Triclinic H4MgCdO4 from first principles

H4MgCdO4 was built from H2CdO2 (Cm) by replacing 50% of the Cd by Mg in an ordered pattern.

How was it computed?
The geometry is from r2SCAN (our DFT code, 500 eV cutoff). Single-point runs followed with the hybrid HSE06 (our DFT code). Values from PBEsol (our DFT code) follow a separate relaxation.

Computing times, on virtual CPUs of a shared AMD EPYC server
Method | k-points | One run
r2SCAN (our DFT code) | 5×5×9 | 81 s on 1 CPU
PBEsol (our DFT code) | 5×5×9 | 46 s on 1 CPU
r2SCAN+D3(BJ)-ATM (our DFT code) | 5×5×9 | 38 s on 1 CPU
mTASK (VASP) | 5×5×9 | not given
DD-r2SCANH (VASP) | 3×3×5 | not given
HSE06 (our DFT code) | 3×3×5 | 38 s on 1 CPU
HSE06+BSE (VASP) | 8×8×13 | not given
One run is the wall time to compute the 10-atom cell from scratch, at fixed geometry with those k-points, plus any analysis of its bands, orbitals and charges, which differs between methods. One run of DD-r2SCANH (VASP) leaves out the run for its permittivity. The time of a method with +BSE in its name includes its semilocal bands and screening, but not the run whose gap it borrows.

Where are the atoms?
The crystal is triclinic (P1). Its primitive cell in fractional coordinates:
a, b, c = 5.953, 5.97, 3.215 Å; α, β, γ = 106.29°, 106.31°, 114.45°
H 0.2422 0.2612 0.7777
H 0.6229 0.6437 0.3181
H 0.286 0.5672 0.461
H 0.5983 0.289 0.4692
O 0.0684 0.086 0.5989
O 0.642 0.674 0.6414
O 0.0948 0.5249 0.3437
O 0.5862 0.1131 0.3718
Mg 0.8148 0.1059 0.9857
Cd 0.1159 0.8065 0.9982

What does the calculation predict?
Property | r2SCAN | HSE06 | PBEsol
Band gap (eV) | 3.29 | 4.43 | 2.52
Formation energy (eV/atom) | −1.498 | n/a | −1.438
Volume per atom (Å³) | 8.89 | n/a | 8.76
Mean static permittivity | 7.0 | n/a | 8.1
Bulk modulus (GPa) | n/a | n/a | 74

In r2SCAN the gap is indirect; the valence edge is mainly O p; the conduction edge is mainly Cd s and O s. The hybrid DD-r2SCANH in the program VASP disagrees on the band gap, giving 6.40 eV. Excitons were added by the Bethe-Salpeter equation (HSE06+BSE, in VASP), on r2SCAN bands moved rigidly to the gap of HSE06. In tests, such excitons' binding energies lay 10 to 90% above those of published calculations. The ions are held still. In a polar crystal their screening weakens the real binding, at times severalfold if it is well under 1 eV. The equation's k-mesh and limited bands can put its refractive index 5% off, or 10% near the absorption edge. HSE06's gap is often 1 to 3 eV too narrow in a wide-gap crystal, and about 1 eV in a thin film, which puts the excitons too low by as much, and an index up to 15% too high. In HSE06+BSE, the lowest direct exciton's binding energy is 0.76 eV, the lowest bright exciton's energy is 3.94 eV and the mean refractive index at 589 nm is 1.73. The binding energy counts from the smallest direct gap, and that exciton is bright. The cohesive energies that follow leave out zero-point motion and spin-orbit coupling. Auxiliary-field quantum Monte Carlo (AFQMC, in our DFT code with VASP) gives a cohesive energy of 3.83 ± 0.09 eV/atom at the r2SCAN geometry, while PBEsol gives 4.00, r2SCAN gives 3.83, Hartree-Fock gives 2.50 and the RPA on Hartree-Fock's orbitals gives 3.53.

What is known of its stability?
At 0 K, r2SCAN finds no imaginary vibration at the zone centre. Its r2SCAN energy of mixing from H2CdO2 and H2MgO2 in the Cm structure is +9 meV/atom.